Bi2TiAlO6 (I4mm)

Bi2TiAlO6 was derived from BiFeO3 (P4mm) by replacing Fe by Al, then replacing 50% of the Al by Ti in an ordered pattern.

Method
We optimised the atoms and lattice with plane-wave PBEsol in VASP, keeping the symmetry. We then ran r2SCAN (VASP) on the result. For comparison we relaxed it with the machine-learned potential MACE-MPA-0.

Computing times, on virtual CPUs of a shared server
Method | k-points | One run
PBEsol (VASP) | 7×7×7 | 6.2 min on 2 CPUs
r2SCAN (VASP) | 7×7×7 | 4 min on 8 CPUs
MACE-MPA-0 | n/a | under 1 s on 1 CPU
One run is the wall time to compute the 10-atom cell from scratch, at fixed geometry with those k-points, plus any analysis of its bands, orbitals and charges, which differs between methods.

A machine-learned potential finds that this structure, once disturbed, distorts and gains at least 6 meV per atom. The density of states is a broadened average over interpolated bands, and can be 20% or more from the value at the Fermi level itself. PBEsol often misses the gap of magnetic compounds like this one. The spins were started parallel, and another order may lie lower.

Structure
{"space_group": "I4mm (No. 107)", "abc_angstrom": [5.277, 5.277, 8.85], "angles": [90, 90, 90], "sites": [["O", "2a", 0, 0, 0.4369], ["O", "2a", 0, 0, 0.9322], ["O", "8c", 0.2553, 0.2553, 0.1723], ["Ti", "2a", 0, 0, 0.2352], ["Al", "2a", 0, 0, 0.73], ["Bi", "4b", 0, 0.5, 0.0094]]}

Properties
Method | Formation energy (eV/atom) | Spin moment per atom (μB) | Volume per atom (Å³) | Density of states within 0.4 eV of E_F (states/eV per atom)
PBEsol | −2.144 | 0.05 | 12.32 | 0.26
MACE-MPA-0 | −2.210 | n/a | 13.29 | n/a
r2SCAN | n/a | 0.08 | n/a | 0.18

It has no band gap in PBEsol, and the states at the Fermi level are mainly Ti d and Bi p.

Stability
At 0 K, MACE-MPA-0 finds it unstable, with imaginary vibration at the zone centre (down to 91i cm⁻¹).